Computed properties of CSiO4 (F-43m)

CSiO4 was built from GeSiO4 (F-43m; itself made from SiO2 by substitution) by replacing Ge by C.

Structure relaxed by PBEsol in the program VASP. Also run on that structure: the hybrid HSE06 (VASP). Relaxed separately: the machine-learned potential MACE-MPA-0.

Computing times, on virtual CPUs of a shared server
Method | k-points | One run
PBEsol (VASP) | 6×6×6 | 18 s on 1 CPU
r2SCAN (VASP) | 6×6×6 | 93 s on 1 CPU
HSE06 (VASP) | 3×3×3 | 68 s on 1 CPU
MACE-MPA-0 | n/a | under 1 s on 1 CPU
One run is the wall time to compute the 6-atom cell from scratch, at fixed geometry with those k-points, plus any analysis of its bands, orbitals and charges, which differs between methods.

A machine-learned potential finds that this structure, once disturbed, distorts and gains at least 146 meV per atom. The formation energy's elemental references include diamond-cubic C.

data_CSiO4
_symmetry_space_group_name_H-M 'F-43m'
_symmetry_Int_Tables_number 216
_cell_length_a 6.848
_cell_length_b 6.848
_cell_length_c 6.848
_cell_angle_alpha 90
_cell_angle_beta 90
_cell_angle_gamma 90
loop_
_atom_site_label
_atom_site_fract_x
_atom_site_fract_y
_atom_site_fract_z
O1 0.1152 0.1152 0.6152
Si1 0.25 0.25 0.75
C1 0 0 0.5

At 0 K, PBEsol finds it unstable, with imaginary vibration at the zone centre (down to 210i cm⁻¹).

Property | Method and value
Band gap (eV) | PBEsol gives 5.85, HSE06 gives 7.56
Formation energy (eV/atom) | PBEsol gives −1.773, MACE-MPA-0 gives −1.835
Volume per atom (Å³) | PBEsol gives 13.38, MACE-MPA-0 gives 13.47
Mean static permittivity | PBEsol gives 5.0
Bulk modulus (GPa) | PBEsol gives 184, MACE-MPA-0 gives 184
Harmonic-mean electron mass (m_e) | PBEsol gives 0.639

In PBEsol the gap is nearly direct; the valence edge is mainly O p; the conduction edge is mainly O s. Local-orbital AM05 in the program SIESTA disagrees on the harmonic-mean electron mass, giving 1.070 m_e.